Ba2ZnAl (Imm2)

The starting structure is a calculated one from the Alexandria database (agm003168383).

How was it computed?
The geometry is from r2SCAN (our DFT code, 500 eV cutoff) under symmetry constraints. Values from the hybrid HSE06 (our DFT code), PBEsol (our DFT code) and the machine-learned potential MACE-MPA-0 follow a separate relaxation.

Computing times, on virtual CPUs of a shared AMD EPYC server
Method | k-points | One run
r2SCAN (our DFT code) | 10×10×10 | 2.2 min on 1 CPU
r2SCAN (VASP) | 10×10×10 | not given
PBEsol (our DFT code) | 10×10×10 | 80 s on 1 CPU
r2SCAN+SOC (our DFT code) | 10×10×10 | 4 min on 2 CPUs
HSE06 (our DFT code) | 8×8×8 | 55 s on 6 CPUs
MACE-MPA-0 | n/a | under 1 s on 1 CPU
One run is the wall time to compute the 4-atom cell from scratch, at fixed geometry with those k-points, plus any analysis of its bands, orbitals and charges, which differs between methods.

The Fermi velocity is from interpolated bands, which at times puts it 10 to 20% too low. HSE06 tends to make a metal's bands too wide and its moments too large, so a GGA is often nearer to measurement. The density of states is a broadened average over interpolated bands, and can be 20% or more from the value at the Fermi level itself. A review of the runs doubts the density of states and mean Fermi velocity from r2SCAN (our DFT code), PBEsol (our DFT code), r2SCAN+SOC (our DFT code) and HSE06 (our DFT code), as the k-mesh, or the interpolation on it, may be too coarse.

Where are the atoms?
The crystal is orthorhombic (Imm2). Its primitive cell in POSCAR format:
Ba2ZnAl
1.0
0 0 4.065
-5.781 0 0
2.8905 -5.5589 -2.0325
Al Zn Ba
1 1 2
Direct
0.2193 0.7193 0.4387
0.5787 0.5787 0.1573
0.9969 0.9969 0.9938
0.8152 0.3152 0.6305

What does the calculation predict?
Property | r2SCAN | HSE06 | PBEsol | MACE-MPA-0
Formation energy (eV/atom) | −0.175 | −0.136 | −0.145 | −0.125
Volume per atom (Å³) | 32.66 | 33.25 | 30.68 | 32.93
Bulk modulus (GPa) | n/a | n/a | 28 | 25
Density of states at E_F (states/eV per atom) | 0.71 | 0.49 | 0.75 | n/a
Highest phonon at Γ (cm⁻¹) | n/a | 196 | 229 | 212
Mean Fermi velocity (10⁵ m/s) | 3.9 | 4.4 | 3.7 | n/a

It has no band gap in r2SCAN. It has none in HSE06 either. With 13×13×13 k-points in place of 10×10×10, r2SCAN gives a density of states at E_F of 0.79 states/eV per atom.

What is known of its stability?
At 0 K, PBEsol finds no imaginary vibration at the zone centre.